Relaxed structures: PdSe2

Shear strain was applied to PdSe2 between [0001] and [1-100]. The strain is the decrease of the right angle between them, in hundredths of a radian. Only the atoms relaxed in the strained cells.

PdSe2 (P-3m1), relaxed in HISS (our DFT code):
{"group": "P-3m1", "cell": {"a": 3.712, "c": 5.146}, "sites": [["Pd", "1a", 0, 0, 0], ["Se", "2d", "1/3", "2/3", 0.7515]]}

PdSe2 (P-3m1), relaxed in LDA (SIESTA):
{"group": "P-3m1", "cell": {"a": 3.723, "c": 4.731}, "sites": [["Pd", "1a", 0, 0, 0], ["Se", "2d", "1/3", "2/3", 0.7251]]}

PdSe2 (P-3m1), +0.75% shear strain between [0001] and [1-100], relaxed in r2SCAN (our DFT code):
{"group": "C2/m", "cell": {"a": 6.509, "b": 3.758, "c": 5.031, "beta": 90.43}, "sites": [["Pd", "2a", 0, 0, 0], ["Se", "4i", 0.165, 0.5, 0.7425]]}

PdSe2 (P-3m1), +0.75% shear strain between [0001] and [1-100], relaxed in PBEsol (our DFT code):
{"group": "C2/m", "cell": {"a": 6.5, "b": 3.752, "c": 4.72, "beta": 90.43}, "sites": [["Pd", "2a", 0, 0, 0], ["Se", "4i", 0.1647, 0.5, 0.7294]]}

PdSe2 (P-3m1), +0.75% shear strain between [0001] and [1-100], relaxed in revTPSS (VASP):
{"group": "C2/m", "cell": {"a": 6.506, "b": 3.756, "c": 4.869, "beta": 90.43}, "sites": [["Pd", "2a", 0, 0, 0], ["Se", "4i", 0.165, 0.5, 0.7349]]}

PdSe2 (P-3m1), +0.75% shear strain between [0001] and [1-100], relaxed in HSE06 (our DFT code):
{"group": "C2/m", "cell": {"a": 6.48, "b": 3.741, "c": 5.019, "beta": 90.43}, "sites": [["Pd", "2a", 0, 0, 0], ["Se", "4i", 0.1652, 0.5, 0.7457]]}

PdSe2 (P-3m1), +0.75% shear strain between [0001] and [1-100], relaxed in HISS (our DFT code):
{"group": "C2/m", "cell": {"a": 6.429, "b": 3.712, "c": 5.147, "beta": 90.43}, "sites": [["Pd", "2a", 0, 0, 0], ["Se", "4i", 0.165, 0.5, 0.7513]]}

PdSe2 (P-3m1), +0.75% shear strain between [0001] and [1-100], relaxed in LDA (SIESTA):
{"group": "C2/m", "cell": {"a": 6.449, "b": 3.723, "c": 4.731, "beta": 90.43}, "sites": [["Pd", "2a", 0, 0, 0], ["Se", "4i", 0.1648, 0.5, 0.7251]]}

PdSe2 (P-3m1), +1.5% shear strain between [0001] and [1-100], relaxed in r2SCAN (our DFT code):
{"group": "C2/m", "cell": {"a": 6.51, "b": 3.758, "c": 5.031, "beta": 90.86}, "sites": [["Pd", "2a", 0, 0, 0], ["Se", "4i", 0.1635, 0.5, 0.7424]]}

PdSe2 (P-3m1), +1.5% shear strain between [0001] and [1-100], relaxed in PBEsol (our DFT code):
{"group": "C2/m", "cell": {"a": 6.5, "b": 3.752, "c": 4.721, "beta": 90.86}, "sites": [["Pd", "2a", 0, 0, 0], ["Se", "4i", 0.1628, 0.5, 0.7293]]}

PdSe2 (P-3m1), +1.5% shear strain between [0001] and [1-100], relaxed in revTPSS (VASP):
{"group": "C2/m", "cell": {"a": 6.506, "b": 3.756, "c": 4.869, "beta": 90.86}, "sites": [["Pd", "2a", 0, 0, 0], ["Se", "4i", 0.1635, 0.5, 0.7349]]}

PdSe2 (P-3m1), +1.5% shear strain between [0001] and [1-100], relaxed in HSE06 (our DFT code):
{"group": "C2/m", "cell": {"a": 6.481, "b": 3.741, "c": 5.019, "beta": 90.86}, "sites": [["Pd", "2a", 0, 0, 0], ["Se", "4i", 0.1635, 0.5, 0.7457]]}

PdSe2 (P-3m1), +1.5% shear strain between [0001] and [1-100], relaxed in HISS (our DFT code):
{"group": "C2/m", "cell": {"a": 6.429, "b": 3.712, "c": 5.147, "beta": 90.86}, "sites": [["Pd", "2a", 0, 0, 0], ["Se", "4i", 0.1641, 0.5, 0.7514]]}

PdSe2 (P-3m1), +1.5% shear strain between [0001] and [1-100], relaxed in LDA (SIESTA):
{"group": "C2/m", "cell": {"a": 6.449, "b": 3.723, "c": 4.731, "beta": 90.86}, "sites": [["Pd", "2a", 0, 0, 0], ["Se", "4i", 0.1631, 0.5, 0.725]]}

PdSe2 (P-3m1), +2.25% shear strain between [0001] and [1-100], relaxed in r2SCAN (our DFT code):
{"group": "C2/m", "cell": {"a": 6.51, "b": 3.758, "c": 5.031, "beta": 91.29}, "sites": [["Pd", "2a", 0, 0, 0], ["Se", "4i", 0.1618, 0.5, 0.7424]]}

PdSe2 (P-3m1), +2.25% shear strain between [0001] and [1-100], relaxed in PBEsol (our DFT code):
{"group": "C2/m", "cell": {"a": 6.5, "b": 3.752, "c": 4.721, "beta": 91.29}, "sites": [["Pd", "2a", 0, 0, 0], ["Se", "4i", 0.1611, 0.5, 0.7294]]}

PdSe2 (P-3m1), +2.25% shear strain between [0001] and [1-100], relaxed in revTPSS (VASP):
{"group": "C2/m", "cell": {"a": 6.506, "b": 3.756, "c": 4.869, "beta": 91.29}, "sites": [["Pd", "2a", 0, 0, 0], ["Se", "4i", 0.1619, 0.5, 0.7349]]}

PdSe2 (P-3m1), +2.25% shear strain between [0001] and [1-100], relaxed in HSE06 (our DFT code):
{"group": "C2/m", "cell": {"a": 6.481, "b": 3.741, "c": 5.019, "beta": 91.29}, "sites": [["Pd", "2a", 0, 0, 0], ["Se", "4i", 0.162, 0.5, 0.7457]]}

PdSe2 (P-3m1), +2.25% shear strain between [0001] and [1-100], relaxed in HISS (our DFT code):
{"group": "C2/m", "cell": {"a": 6.429, "b": 3.712, "c": 5.147, "beta": 91.3}, "sites": [["Pd", "2a", 0, 0, 0], ["Se", "4i", 0.1624, 0.5, 0.7515]]}

PdSe2 (P-3m1), +2.25% shear strain between [0001] and [1-100], relaxed in LDA (SIESTA):
{"group": "C2/m", "cell": {"a": 6.449, "b": 3.723, "c": 4.731, "beta": 91.29}, "sites": [["Pd", "2a", 0, 0, 0], ["Se", "4i", 0.1614, 0.5, 0.725]]}
